Hf7ZrC2N2 (Pmm2)

Hf7ZrC2N2 was derived from Hf7TiC2N2 (Pmm2; itself made from Hf2N by substitution) by replacing Ti by Zr.

Method
The geometry is from r2SCAN (VASP, 520 eV cutoff) under symmetry constraints. Single-point runs followed with the hybrid HSE06 (VASP). Values from PBEsol (VASP) and the machine-learned potential MACE-MPA-0 follow a separate relaxation.

Computing times, on virtual CPUs of a shared Intel Xeon server
Method | k-points | One run
r2SCAN (VASP) | 9×4×4 | not given
r2SCAN (GPAW) | 9×4×4 | 12 min on 8 CPUs
PBEsol (VASP) | 9×4×4 | not given
SCAN (VASP) | 9×4×4 | not given
HSE06 (VASP) | 10×4×4 | not given
MACE-MPA-0 | n/a | under 1 s on 1 CPU
One run is the wall time to compute the 12-atom cell from scratch, at fixed geometry with those k-points, plus any analysis of its bands, orbitals and charges, which differs between methods. HSE06 (VASP) takes its exact exchange from every second k-point along each axis.

The formation energy's elemental references include diamond-cubic C. HSE06 tends to make a metal's bands too wide and its moments too large, so a GGA is often nearer to measurement. The density of states is a broadened average over interpolated bands, and can be 20% or more from the value at the Fermi level itself. The k-mesh alone can make changes of about 3% in the density of states, so its trend here is hardly resolved.

Structure
data_Hf7ZrC2N2
_symmetry_space_group_name_H-M 'Pmm2'
_symmetry_Int_Tables_number 25
_cell_length_a 3.301
_cell_length_b 7.578
_cell_length_c 7.606
_cell_angle_alpha 90
_cell_angle_beta 90
_cell_angle_gamma 90
loop_
_atom_site_label
_atom_site_fract_x
_atom_site_fract_y
_atom_site_fract_z
C1 0 0.5 0.4964
C2 0.5 0 0.5002
N1 0 0 0.9991
N2 0.5 0.5 0.0036
Zr1 0.5 0.5 0.7058
Hf1 0 0.2959 0.0019
Hf2 0.5 0.5 0.2954
Hf3 0 0.2028 0.4976
Hf4 0.5 0 0.2018
Hf5 0.5 0 0.7986

Properties
Method | Formation energy (eV/atom) | Volume per atom (Å³) | Density of states within 0.4 eV of E_F (states/eV per atom)
r2SCAN | −1.092 | 15.85 | 0.44
HSE06 | n/a | n/a | 0.34
PBEsol | −1.040 | 15.57 | 0.51
MACE-MPA-0 | −0.975 | 16.05 | n/a

It has no band gap in r2SCAN, and the states at the Fermi level are mainly Hf d. It has none in HSE06 either.

Stability
At 0 K, MACE-MPA-0 finds it unstable against strain.